Relaxed structures: PbS

One point defect at a time was put into PbS: S vacancy; Pb vacancy; S-on-Pb antisite. The perfect cell has 32 atoms. Its lattice was held, and the atoms relaxed.

A neutral S vacancy in PbS (Fm-3m), 32-atom cell, relaxed in PBE (Quantum ESPRESSO):
{"group": "Im-3m", "cell": {"a": 12.018}, "sites": [["Pb", "8c", 0.25, 0.25, 0.25], ["Pb", "12d", 0, 0.25, 0.5], ["Pb", "12e", 0, 0, 0.2454], ["S", "6b", 0, 0, 0.5], ["S", "24h", 0, 0.2495, 0.2495]]}

A neutral Pb vacancy in PbS (Fm-3m), 32-atom cell, relaxed in PBE (Quantum ESPRESSO):
{"group": "Im-3m", "cell": {"a": 12.018}, "sites": [["Pb", "6b", 0, 0, 0.5], ["Pb", "24h", 0, 0.2454, 0.2454], ["S", "8c", 0.25, 0.25, 0.25], ["S", "12d", 0, 0.25, 0.5], ["S", "12e", 0, 0, 0.256]]}

A neutral S-on-Pb antisite in PbS (Fm-3m), 32-atom cell, spin-polarized, relaxed in PBE (Quantum ESPRESSO):
{"group": "I4mm", "cell": {"a": 12.018, "c": 12.018}, "sites": [["Pb", "2a", 0, 0, 0.4918], ["Pb", "4b", 0, 0.5, 0.4988], ["Pb", "8c", 0.2473, 0.2473, 0.9992], ["Pb", "8d", 0, 0.2464, 0.2441], ["Pb", "8d", 0, 0.2589, 0.7483], ["S", "2a", 0, 0, 0.2641], ["S", "2a", 0, 0, 0.7773], ["S", "2a", 0, 0, 0.9443], ["S", "4b", 0, 0.5, 0.2551], ["S", "8c", 0.2498, 0.2498, 0.7522], ["S", "8d", 0, 0.2499, 0.5073], ["S", "8d", 0, 0.2571, 0.0053]]}
